Trigonal BaNi2Cd from first principles

This crystal was modelled from BaRh2Zn (R-3m) by replacing Zn by Cd, then replacing Rh by Ni.

r2SCAN: meta-GGA DFT (our DFT code), gave the structure
HSE06: hybrid DFT (our DFT code), relaxed for itself
PBEsol: plane-wave DFT (our DFT code), relaxed for itself
PET-OMat-S: machine-learned potential, relaxed for itself

Computing times, on virtual CPUs of a shared AMD EPYC server
Method | k-points | One run
r2SCAN (our DFT code) | 9×9×9 | 36 s on 1 CPU
PBEsol (our DFT code) | 9×9×9 | 32 s on 1 CPU
rMS-RPBEl (VASP) | 9×9×9 | not given
r2SCAN (our DFT code, second run) | 9×9×9 | 38 s on 1 CPU
HSE06 (our DFT code) | 9×9×9 | 42 s on 8 CPUs
PET-OMat-S | n/a | under 1 s on 1 CPU
PBEsol+DMFT (w2dynamics) | 10×10×10 | not given
One run is the wall time to compute the 4-atom cell from scratch, at fixed geometry with those k-points, plus any analysis of its bands, orbitals and charges, which differs between methods. DMFT's k-points and times are for primitive cells, which can have fewer atoms, and one run covers its bands and all the iterations of its loop.

The properties listed below are for a state with no moment on Ni. The Fermi velocity is from interpolated bands, which at times puts it 10 to 20% too low. HSE06 tends to make a metal's bands too wide and its moments too large, so a GGA is often nearer to measurement. The density of states is a broadened average over interpolated bands, and can be 20% or more from the value at the Fermi level itself.

The crystal is trigonal (R-3m). Its primitive cell in fractional coordinates:
a, b, c = 4.435, 4.435, 5.951 Å; α, β, γ = 111.88°, 111.88°, 60°
Cd 0.5 0.5 0.5
Ni 0.1798 0.1798 0.5394
Ni 0.8202 0.8202 0.4606
Ba 0 0 0

At 0 K, r2SCAN finds no imaginary vibration at the zone centre.

Property | Method and value
Formation energy (eV/atom) | r2SCAN gives −0.029, HSE06 gives −0.033, PBEsol gives −0.045, PET-OMat-S gives −0.046
Volume per atom (Å³) | r2SCAN gives 22.88, HSE06 gives 23.00, PBEsol gives 22.12, PET-OMat-S gives 23.56
Bulk modulus (GPa) | HSE06 gives 53, PBEsol gives 61, PET-OMat-S gives 53
Density of states at E_F (states/eV per atom) | r2SCAN gives 0.65, HSE06 gives 0.42, PBEsol gives 0.65
Shear modulus (GPa) | PBEsol gives 23, PET-OMat-S gives 18
Debye temperature from elasticity (K) | PBEsol gives 217, PET-OMat-S gives 197
Highest phonon at Γ (cm⁻¹) | r2SCAN gives 224, HSE06 gives 210, PBEsol gives 231, PET-OMat-S gives 218
Mean Fermi velocity (10⁵ m/s) | r2SCAN gives 4.7, HSE06 gives 6.8, PBEsol gives 4.6

It has no band gap in r2SCAN. It has none in HSE06 either. Dynamical mean-field theory (PBEsol+DMFT in w2dynamics; U = 8.5 eV and J = 0.93 eV on Ni d) describes the paramagnet at 600 K. Such results depend on U and J. The paramagnet is a Fermi liquid. It has a mass enhancement of 1.4 and no large unscreened d moment.